Magnetic moments of V4Pb4O13 (P1)

The starting structure is that of Ru4Pb4O13 (F-43m), with Ru replaced by V.

Method
VASP relaxed the atoms and the lattice in PBE+U, with PBE PAW potentials (O, V_pv, Pb_d), a 520 eV cutoff, Gaussian smearing of 0.05 eV, U = 3.25 eV on V d and 4×4×4 k-points along the computed cell's own vectors. r2SCAN was run once at that geometry, with no U, from the same starting spins. The spins are collinear and spin–orbit coupling is left out, so no moment has an orbital part. An atom's moment is the part within a sphere round it, so the atoms' moments needn't add up to the cell's. In a test, such moments on V to Ni lay typically 0.2 to 0.4 μB from measured ordered moments. In a test, a search of spin orders like the one below ended with antiparallel spins for three in four known antiferromagnets, and with parallel ones for seven in eight ferromagnets.

Computing times, on virtual CPUs of a shared Intel Xeon server
Method | k-points | Work | Runs | Total CPU time
PBE+U (VASP) | 4×4×4 | 1 cell of 21 atoms, relaxed | 31 | 30 h
r2SCAN (VASP) | 4×4×4 | 1 cell of 21 atoms, fixed geometry | 1 | 1.8 h
A total includes any relaxation, mostly from another method's geometry, and further runs for band edges, spin states, other properties or references, whose cells and meshes can differ.

The PBE+U formation energy is against the pure elements, each relaxed by the same method but with no U on V. It includes the fitted corrections of Wang et al. (2021) that the Materials Project uses: −0.687 eV for each O and −1.700 eV for each V. In a test on known compounds, such values lay typically 0.05 eV per atom from measured enthalpies, and over 0.18 in one case of ten. It doesn't show whether the crystal is stable against other compounds.

Structure
The crystal is triclinic (P1). Its 21-atom cell in JSON:
{"lattice_angstrom": [[0.1169, 5.1189, 5.193], [5.308, -0.0113, 5.3212], [5.1936, 5.1324, 0.1032]], "species": ["O", "O", "O", "O", "O", "O", "O", "O", "O", "O", "O", "O", "O", "V", "V", "V", "V", "Pb", "Pb", "Pb", "Pb"], "fractional": [[0.4399, 0.429, 0.0695], [0.0582, 0.443, 0.0581], [0.3114, 0.3014, 0.6871], [0.6879, 0.3146, 0.6879], [0.6834, 0.3009, 0.3169], [0.0653, 0.4315, 0.4437], [0.3108, 0.6872, 0.6795], [0.4437, 0.0412, 0.4469], [0.0618, 0.0492, 0.4351], [0.3077, 0.6813, 0.3079], [0.6796, 0.6874, 0.3076], [0.4425, 0.0473, 0.056], [0.7499, 0.7581, 0.7498], [0.3846, 0.8742, 0.3952], [0.8719, 0.3657, 0.3783], [0.3622, 0.4078, 0.3597], [0.3709, 0.3632, 0.8786], [0.8752, 0.9118, 0.3632], [0.8776, 0.8627, 0.8981], [0.3615, 0.9107, 0.8772], [0.8681, 0.3816, 0.8577]]}

Spin moments in μB, in the same order of atoms:
PBE+U: 0.01 0.01 0.01 −0.01 −0.01 −0.01 0.01 0.00 −0.01 0.00 −0.01 0.01 0.00 0.00 1.00 0.00 −1.00 0.01 0.00 −0.01 0.00
r2SCAN: 0.01 0.01 0.00 −0.01 0.00 −0.01 0.01 0.00 0.00 0.00 −0.01 0.00 0.00 0.00 0.94 0.00 −0.93 0.01 0.00 −0.01 0.00

Results
Net spin moment of the 21-atom cell: PBE+U gives 0.00 μB, r2SCAN gives 0.00 μB
Formation energy: PBE+U gives −2.092 eV/atom
Volume: PBE+U gives 13.20 Å³ per atom

In PBE+U the state given has antiparallel spins that cancel, and a gap at the computed k-points. Its spins started with sizes of 3 μB on V. The crystal was first relaxed from a start with parallel spins, and two other patterns of signs were then tried at that geometry. The lower lay 68 meV per atom of V below the first state, so it was relaxed in its turn and was taken further. The first had parallel spins, with a net moment of 2.00 μB for this cell. An order that wasn't tried may lie lower. While the symmetry was kept, the lowest of these states had partly filled d levels and no gap. So it was relaxed again with no symmetry, which lets the d orbitals fill otherwise. That lowered it by 26 meV per atom, and gave the structure and values here. The orders weren't compared again. Any distortions of under 0.02 Å were then averaged out. The crystal started in the space group F-43m and ended in P1. That change may belong to this one state at 0 K, and need not be seen in a sample.